Relaxed structures: NbMn

In NbMn, every Mn atom was replaced by Ti, Cr or Fe. Each began in the structure of NbMn, and the atoms and the lattice relaxed within its symmetry.

NbMn (Cmmm), spin-polarized, unstable to distortion according to a learned potential, relaxed in PBEsol (VASP):
{"group": "Cmmm", "cell": {"a": 3.112, "b": 4.461, "c": 4.043}, "sites": [["Mn", "2c", 0, 0.5, 0.5], ["Nb", "2a", 0, 0, 0]]}

NbTi (Cmmm), held on the lattice of NbMn, relaxed in PBEsol (VASP):
{"group": "Cmmm", "cell": {"a": 3.112, "b": 4.461, "c": 4.043}, "sites": [["Nb", "2a", 0, 0, 0], ["Ti", "2c", 0, 0.5, 0.5]]}
